Relaxed structures: PdCu

In PdCu, one Cu atom in 16 was replaced by Si, Cr or Mo. All runs used one cell of 32 atoms, in which the atoms and the lattice relaxed.

Si substituting for Cu in PdCu (Pm-3m), 1 in 16, relaxed in r2SCAN:
{"group": "Fm-3m", "cell": {"a": 11.91}, "sites": [["Cu", "4a", 0, 0, 0], ["Cu", "8c", 0.25, 0.25, 0.25], ["Cu", "24d", 0, 0.25, 0.25], ["Cu", "24e", 0, 0, 0.2445], ["Pd", "32f", 0.121, 0.121, 0.379], ["Pd", "32f", 0.1262, 0.1262, 0.1262], ["Si", "4b", 0, 0, 0.5]]}

Si substituting for Cu in PdCu (Pm-3m), 1 in 16, relaxed in PBEsol:
{"group": "Fm-3m", "cell": {"a": 11.841}, "sites": [["Cu", "4a", 0, 0, 0], ["Cu", "8c", 0.25, 0.25, 0.25], ["Cu", "24d", 0, 0.25, 0.25], ["Cu", "24e", 0, 0, 0.2448], ["Pd", "32f", 0.1213, 0.1213, 0.3787], ["Pd", "32f", 0.1261, 0.1261, 0.1261], ["Si", "4b", 0, 0, 0.5]]}

Si substituting for Cu in PdCu (Pm-3m), 1 in 16, relaxed in r2SCAN+rVV10:
{"group": "Fm-3m", "cell": {"a": 11.857}, "sites": [["Cu", "4a", 0, 0, 0], ["Cu", "8c", 0.25, 0.25, 0.25], ["Cu", "24d", 0, 0.25, 0.25], ["Cu", "24e", 0, 0, 0.2447], ["Pd", "32f", 0.1212, 0.1212, 0.3788], ["Pd", "32f", 0.1262, 0.1262, 0.1262], ["Si", "4b", 0, 0, 0.5]]}

Cr substituting for Cu in PdCu (Pm-3m), 1 in 16, spin-polarized, relaxed in r2SCAN:
{"group": "Fm-3m", "cell": {"a": 11.939}, "sites": [["Cr", "4b", 0, 0, 0.5], ["Cu", "4a", 0, 0, 0], ["Cu", "8c", 0.25, 0.25, 0.25], ["Cu", "24d", 0, 0.25, 0.25], ["Cu", "24e", 0, 0, 0.249], ["Pd", "32f", 0.1251, 0.1251, 0.3749], ["Pd", "32f", 0.1252, 0.1252, 0.1252]]}

Cr substituting for Cu in PdCu (Pm-3m), 1 in 16, spin-polarized, relaxed in PBEsol:
{"group": "Fm-3m", "cell": {"a": 11.86}, "sites": [["Cr", "4b", 0, 0, 0.5], ["Cu", "4a", 0, 0, 0], ["Cu", "8c", 0.25, 0.25, 0.25], ["Cu", "24d", 0, 0.25, 0.25], ["Cu", "24e", 0, 0, 0.2489], ["Pd", "32f", 0.1244, 0.1244, 0.3756], ["Pd", "32f", 0.1253, 0.1253, 0.1253]]}

Cr substituting for Cu in PdCu (Pm-3m), 1 in 16, spin-polarized, relaxed in r2SCAN+rVV10:
{"group": "Fm-3m", "cell": {"a": 11.885}, "sites": [["Cr", "4b", 0, 0, 0.5], ["Cu", "4a", 0, 0, 0], ["Cu", "8c", 0.25, 0.25, 0.25], ["Cu", "24d", 0, 0.25, 0.25], ["Cu", "24e", 0, 0, 0.249], ["Pd", "32f", 0.1251, 0.1251, 0.3749], ["Pd", "32f", 0.1252, 0.1252, 0.1252]]}

Mo substituting for Cu in PdCu (Pm-3m), 1 in 16, relaxed in r2SCAN:
{"group": "Fm-3m", "cell": {"a": 11.954}, "sites": [["Cu", "4a", 0, 0, 0], ["Cu", "8c", 0.25, 0.25, 0.25], ["Cu", "24d", 0, 0.25, 0.25], ["Cu", "24e", 0, 0, 0.2492], ["Mo", "4b", 0, 0, 0.5], ["Pd", "32f", 0.1251, 0.1251, 0.3749], ["Pd", "32f", 0.1253, 0.1253, 0.1253]]}

Mo substituting for Cu in PdCu (Pm-3m), 1 in 16, relaxed in PBEsol:
{"group": "Fm-3m", "cell": {"a": 11.883}, "sites": [["Cu", "4a", 0, 0, 0], ["Cu", "8c", 0.25, 0.25, 0.25], ["Cu", "24d", 0, 0.25, 0.25], ["Cu", "24e", 0, 0, 0.2497], ["Mo", "4b", 0, 0, 0.5], ["Pd", "32f", 0.1252, 0.1252, 0.1252], ["Pd", "32f", 0.1254, 0.1254, 0.3746]]}

Mo substituting for Cu in PdCu (Pm-3m), 1 in 16, relaxed in r2SCAN+rVV10:
{"group": "Fm-3m", "cell": {"a": 11.901}, "sites": [["Cu", "4a", 0, 0, 0], ["Cu", "8c", 0.25, 0.25, 0.25], ["Cu", "24d", 0, 0.25, 0.25], ["Cu", "24e", 0, 0, 0.2493], ["Mo", "4b", 0, 0, 0.5], ["Pd", "32f", 0.1253, 0.1253, 0.1253], ["Pd", "32f", 0.1253, 0.1253, 0.3747]]}

Mo substituting for Cu in PdCu (Pm-3m), 1 in 16, relaxed in HSE06 (doubtful: a missing or small moment may come from starting with too little spin, or none):
{"group": "Fm-3m", "cell": {"a": 12.025}, "sites": [["Cu", "4a", 0, 0, 0], ["Cu", "8c", 0.25, 0.25, 0.25], ["Cu", "24d", 0, 0.25, 0.25], ["Cu", "24e", 0, 0, 0.2473], ["Mo", "4b", 0, 0, 0.5], ["Pd", "32f", 0.1233, 0.1233, 0.3767], ["Pd", "32f", 0.1259, 0.1259, 0.1259]]}

Mo substituting for Cu in PdCu (Pm-3m), 1 in 16, relaxed in HISS (doubtful: a missing or small moment may come from starting with too little spin, or none):
{"group": "Fm-3m", "cell": {"a": 12.019}, "sites": [["Cu", "4a", 0, 0, 0], ["Cu", "8c", 0.25, 0.25, 0.25], ["Cu", "24d", 0, 0.25, 0.25], ["Cu", "24e", 0, 0, 0.2468], ["Mo", "4b", 0, 0, 0.5], ["Pd", "32f", 0.1229, 0.1229, 0.3771], ["Pd", "32f", 0.1261, 0.1261, 0.1261]]}
